Relaxed structures from a DFT study of InAs (F-43m) with S on 1.56% of the As sites (2.8×10²⁰ cm⁻³); periodic array of neutral dopants, at the undoped r2SCAN+rVV10 lattice

They can include metastable forms, forms that only their symmetry keeps from distorting, and reference structures, such as a clean host or a free molecule. Many lattices were held, and may come from another functional.

A doped cell (63 As, 64 In and 1 S atoms), relaxed in r2SCAN on the undoped crystal's lattice:
128
Lattice="0 12.1647 12.1647 12.1647 0 12.1647 12.1647 12.1647 0" pbc="T T T"
In 3.041 3.041 0.017
In 6.083 6.083 0
In 9.123 9.123 0
In 12.165 12.165 0.017
As 1.521 1.521 1.528
As 4.564 4.564 1.522
As 7.603 7.603 1.521
As 10.642 10.642 1.522
In 6.082 3.039 3.042
In 3.039 6.082 3.042
In 9.123 6.083 3.041
In 6.083 9.123 3.041
In 12.166 9.124 3.042
In 9.124 12.166 3.042
In 15.208 12.163 3.047
In 12.163 15.208 3.047
As 4.561 1.522 4.563
As 1.522 4.561 4.563
As 7.601 4.564 4.56
As 4.564 7.601 4.56
As 10.642 7.604 4.56
As 7.604 10.642 4.56
As 13.684 10.645 4.563
As 10.645 13.684 4.563
In 9.107 3.041 6.083
In 6.082 6.082 6.084
In 12.165 6.099 6.083
In 3.041 9.107 6.083
In 9.124 9.124 6.084
In 15.208 9.129 6.08
In 6.099 12.165 6.083
In 12.166 12.166 6.084
In 18.241 12.163 6.08
In 9.129 15.208 6.08
In 15.205 15.205 6.084
In 12.163 18.241 6.08
As 7.595 1.521 7.603
As 4.561 4.561 7.601
As 10.653 4.553 7.587
As 1.521 7.595 7.603
As 7.603 7.603 7.602
As 13.685 7.61 7.603
As 10.645 10.645 7.601
As 16.726 10.645 7.604
As 4.553 10.653 7.587
As 7.61 13.685 7.603
As 13.685 13.685 7.603
As 10.645 16.726 7.604
In 12.147 3.058 9.141
In 9.126 6.079 9.127
In 15.205 6.099 9.123
In 6.079 9.126 9.127
In 12.163 9.129 9.125
In 18.247 9.124 9.122
In 3.058 12.147 9.141
In 9.129 12.163 9.125
In 15.205 12.166 9.122
In 21.271 12.165 9.123
In 6.099 15.205 9.123
In 12.166 15.205 9.122
In 18.241 15.208 9.125
In 9.124 18.247 9.122
In 15.208 18.241 9.125
In 12.165 21.271 9.123
As 10.653 1.504 10.635
As 7.603 4.561 10.643
As 13.702 4.553 10.635
As 4.561 7.603 10.643
As 10.645 7.603 10.643
As 16.728 7.604 10.646
As 7.603 10.645 10.643
As 13.687 10.645 10.643
As 19.766 10.642 10.646
As 1.504 10.653 10.635
As 4.553 13.702 10.635
As 10.645 13.687 10.643
As 16.726 13.684 10.643
As 7.604 16.728 10.646
As 13.684 16.726 10.643
As 10.642 19.766 10.646
In 9.126 3.044 12.162
In 6.083 6.083 12.166
In 12.162 6.079 12.162
In 3.044 9.126 12.162
In 9.122 9.122 12.166
In 15.204 9.124 12.164
In 6.079 12.162 12.162
In 12.163 12.163 12.159
In 18.247 12.166 12.164
In 9.124 15.204 12.164
In 15.208 15.208 12.159
In 12.166 18.247 12.164
As 10.645 4.561 13.686
As 7.603 7.603 13.685
As 13.686 7.603 13.685
As 4.561 10.645 13.686
As 10.645 10.645 13.685
As 16.728 10.642 13.684
As 7.603 13.686 13.685
As 13.685 13.685 13.678
As 19.768 13.685 13.685
As 10.642 16.728 13.684
As 16.725 16.725 13.685
As 13.685 19.768 13.685
In 9.122 6.083 15.205
In 6.083 9.122 15.205
In 12.162 9.126 15.209
In 9.126 12.162 15.209
In 15.205 12.165 15.189
In 12.165 15.205 15.189
In 18.244 15.209 15.209
In 15.209 18.244 15.209
As 10.645 7.603 16.728
As 7.603 10.645 16.728
As 13.702 10.653 16.735
As 10.653 13.702 16.735
As 16.718 13.669 16.735
As 13.669 16.718 16.735
As 19.768 16.725 16.728
As 16.725 19.768 16.728
In 9.126 9.126 18.244
In 12.147 12.147 18.23
In 15.223 15.223 18.23
In 18.244 18.244 18.244
As 10.653 10.653 19.784
S 13.685 13.685 19.768
As 16.718 16.718 19.784
As 19.768 19.768 19.768
